Relaxed structures: TiMoSi2

In TiMoSi2, every Ti atom was replaced by V or Zr. Each began in the structure of TiMoSi2, and the atoms and the lattice relaxed within its symmetry.

VMoSi2 (Pmm2), relaxed in r2SCAN:
{"group": "Pmm2", "cell": {"a": 3.098, "b": 3.698, "c": 4.845}, "sites": [["Mo", "1a", 0, 0, 0.9757], ["Si", "1b", 0, 0.5, 0.3407], ["Si", "1d", 0.5, 0.5, 0.8141], ["V", "1c", 0.5, 0, 0.471]]}

ZrMoSi2 (Pmm2), unstable to distortion according to a learned potential, relaxed in PBEsol:
{"group": "Pmm2", "cell": {"a": 3.186, "b": 4.076, "c": 4.947}, "sites": [["Mo", "1a", 0, 0, 0.9721], ["Si", "1b", 0, 0.5, 0.2859], ["Si", "1d", 0.5, 0.5, 0.864], ["Zr", "1c", 0.5, 0, 0.4794]]}

VMoSi2 (Pmm2), held on the lattice of TiMoSi2, relaxed in PBEsol:
{"group": "Pmm2", "cell": {"a": 3.066, "b": 3.999, "c": 4.66}, "sites": [["Mo", "1a", 0, 0, 0.9759], ["Si", "1b", 0, 0.5, 0.3311], ["Si", "1d", 0.5, 0.5, 0.8211], ["V", "1c", 0.5, 0, 0.4734]]}

VMoSi2 (Pmm2), held on the lattice of TiMoSi2, relaxed in r2SCAN:
{"group": "Pmm2", "cell": {"a": 3.11, "b": 4.005, "c": 4.651}, "sites": [["Mo", "1a", 0, 0, 0.9748], ["Si", "1b", 0, 0.5, 0.3329], ["Si", "1d", 0.5, 0.5, 0.8223], ["V", "1c", 0.5, 0, 0.4714]]}
